Relaxed structures: FeBiO4

One point defect at a time was put into FeBiO4: Fe vacancy; Bi vacancy; H interstitial. The perfect cell has 24 atoms. Its lattice was held, and the atoms relaxed.

A neutral Fe vacancy in FeBiO4 (Cmmm), 24-atom cell, spin-polarized, relaxed in r2SCAN:
{"group": "Immm", "cell": {"a": 6.629, "b": 6.786, "c": 12.911}, "sites": [["Bi", "4i", 0, 0, 0.1288], ["Bi", "4i", 0, 0, 0.3791], ["Fe", "2d", 0, 0.5, 0], ["Fe", "4j", 0, 0.5, 0.2516], ["O", "4g", 0, 0.1996, 0], ["O", "4h", 0, 0.2023, 0.5], ["O", "8l", 0, 0.2106, 0.2513], ["O", "8m", 0.1769, 0.5, 0.1294], ["O", "8m", 0.1828, 0.5, 0.3498]]}

A neutral Fe vacancy in FeBiO4 (Cmmm), 24-atom cell, spin-polarized, relaxed in PBEsol:
{"group": "Immm", "cell": {"a": 6.611, "b": 6.673, "c": 12.88}, "sites": [["Bi", "4i", 0, 0, 0.1195], ["Bi", "4i", 0, 0, 0.371], ["Fe", "2d", 0, 0.5, 0], ["Fe", "4j", 0, 0.5, 0.2522], ["O", "4e", 0.212, 0, 0], ["O", "4f", 0.2188, 0, 0.5], ["O", "8l", 0, 0.3194, 0.3496], ["O", "8l", 0, 0.3262, 0.1277], ["O", "8m", 0.2152, 0, 0.2479]]}

A neutral Bi vacancy in FeBiO4 (Cmmm), 24-atom cell, spin-polarized, relaxed in r2SCAN:
{"group": "Immm", "cell": {"a": 6.629, "b": 6.786, "c": 12.911}, "sites": [["Bi", "2c", 0, 0, 0.5], ["Bi", "4i", 0, 0, 0.2332], ["Fe", "4j", 0, 0.5, 0.1278], ["Fe", "4j", 0, 0.5, 0.3842], ["O", "4e", 0.1679, 0.5, 0.5], ["O", "4f", 0.1828, 0.5, 0], ["O", "8l", 0, 0.2031, 0.3731], ["O", "8l", 0, 0.2372, 0.1289], ["O", "8m", 0.1789, 0.5, 0.2654]]}

A neutral Bi vacancy in FeBiO4 (Cmmm), 24-atom cell, spin-polarized, relaxed in PBEsol (doubtful):
{"group": "Immm", "cell": {"a": 6.611, "b": 6.673, "c": 12.88}, "sites": [["Bi", "2c", 0, 0, 0.5], ["Bi", "4i", 0, 0, 0.2325], ["Fe", "4j", 0, 0.5, 0.1145], ["Fe", "4j", 0, 0.5, 0.3671], ["O", "4g", 0, 0.3388, 0], ["O", "4h", 0, 0.3247, 0.5], ["O", "8l", 0, 0.3291, 0.2467], ["O", "8m", 0.2185, 0, 0.3746], ["O", "8m", 0.2344, 0, 0.1216]]}

A neutral H interstitial in FeBiO4 (Cmmm), 24-atom cell, spin-polarized, relaxed in r2SCAN:
25
Lattice="0 -6.7861 0 6.6285 0 0 -3.3143 3.3931 6.4557" pbc="T T T"
O 4.533 -6.568 0
H 5.126 -4.574 0
O 5.201 -3.598 0
O 1.004 -3.262 0
Bi 3.043 -3.271 0
O 2.057 -0.027 0
Bi 6.616 -0.028 0
O -0.003 -5.357 1.595
O 3.142 -4.699 1.591
O 3.32 -1.933 1.598
O -0.147 -1.376 1.625
Fe 3.273 0.087 1.589
Fe -0.031 -3.361 1.738
Bi 3.272 -3.335 3.23
O 2.031 -0.017 3.2
Bi -0.043 0.058 3.226
O 4.497 0.119 3.196
O -1.284 -3.41 3.256
O 1.182 -3.274 3.259
Fe 3.283 0.032 4.717
O 3.167 2.017 4.83
Fe -0.041 -3.307 4.867
O 3.311 -1.964 4.86
O -0.173 -1.306 4.865
O 0.006 1.46 4.857

A neutral H interstitial in FeBiO4 (Cmmm), 24-atom cell, spin-polarized, relaxed in PBEsol (doubtful):
25
Lattice="0 -6.611 0 6.6733 0 0 -3.3367 3.3055 6.44" pbc="T T T"
O 2.233 -6.565 0
O 4.508 -6.36 0
H 5.217 -4.484 0
O 5.251 -3.486 0
Bi 2.998 -3.257 0
O 0.873 -3.015 0
Bi 0.022 -0.224 0
O 0.021 -5.053 1.534
O 3.411 -1.74 1.522
O 3.212 -4.718 1.635
Fe 3.329 0.086 1.56
Fe -0.083 -3.277 1.743
O -0.297 -1.502 1.741
O 2.153 -0.114 3.117
O 1.085 -3.211 3.235
Bi 3.311 -3.137 3.222
O 4.422 0.095 3.205
Bi -0.026 0.168 3.218
O -1.183 -3.419 3.323
Fe 3.254 0.028 4.697
O 3.039 1.804 4.699
O -0.124 -1.412 4.805
Fe -0.007 -3.219 4.88
O 3.357 -1.747 4.906
O 0.075 1.565 4.918
